Computed properties of RhPtNi3Al10 (Pm)

RhPtNi3Al10 was derived from RhPtCu3Al10 (Pm; itself made from Al2Cu by substitution) by replacing Cu by Ni.

How was it computed?
The geometry is from PBEsol (420 eV cutoff) under symmetry constraints. Values from the machine-learned potential MACE-MPA-0 and r2SCAN follow a separate relaxation.

Computing times, on virtual CPUs of a shared Intel Xeon (Granite Rapids) server
Method | k-points | One run
PBEsol | 7×8×3 | 2.1 min on 2 CPUs
r2SCAN | 7×8×3 | 2 min on 2 CPUs
MACE-MPA-0 | n/a | under 1 s on 1 CPU
One run is the wall time to compute the 15-atom cell from scratch, at fixed geometry with those k-points, plus any analysis of its bands, orbitals and charges, which differs between methods.

A machine-learned potential finds that this structure, once disturbed, distorts and gains at least 29 meV per atom. The density of states is a broadened average over interpolated bands, and can be 20% or more from the value at the Fermi level itself. The properties listed below are for a state with no moment on Ni.

What does the calculation predict?
Method | Formation energy (eV/atom) | Volume per atom (Å³) | Bulk modulus (GPa) | Density of states within 0.4 eV of E_F (states/eV per atom)
PBEsol | −0.500 | 15.75 | n/a | 0.40
MACE-MPA-0 | −0.515 | 16.13 | 125 | n/a
r2SCAN | −0.539 | 15.81 | n/a | 0.36

It has no band gap in PBEsol.

What is known of its stability?
At 0 K, MACE-MPA-0 finds it unstable, with imaginary vibration in a supercell of 60 atoms (down to 82i cm⁻¹).

Where are the atoms?
The crystal is monoclinic (Pm). Its primitive cell in extended XYZ format, in Å:
15
Lattice="4.9873 0 -0.2221 0 4.1804 0 -2.2368 0 11.4302" pbc="T T T"
Al 1.021 2.09 0.729
Al 0.274 0 11.233
Al 1.686 2.09 10.271
Al -1.295 0 9.124
Al 0.672 2.09 7.803
Al 2.163 0 6.763
Al 3.741 2.09 5.728
Al 0.572 0 4.599
Al 2.286 2.09 3.356
Al 4.035 0 2.042
Ni 2.731 0 11.139
Ni 1.21 0 8.999
Ni -0.322 0 6.897
Rh 3.107 0 4.432
Pt 1.497 0 2.153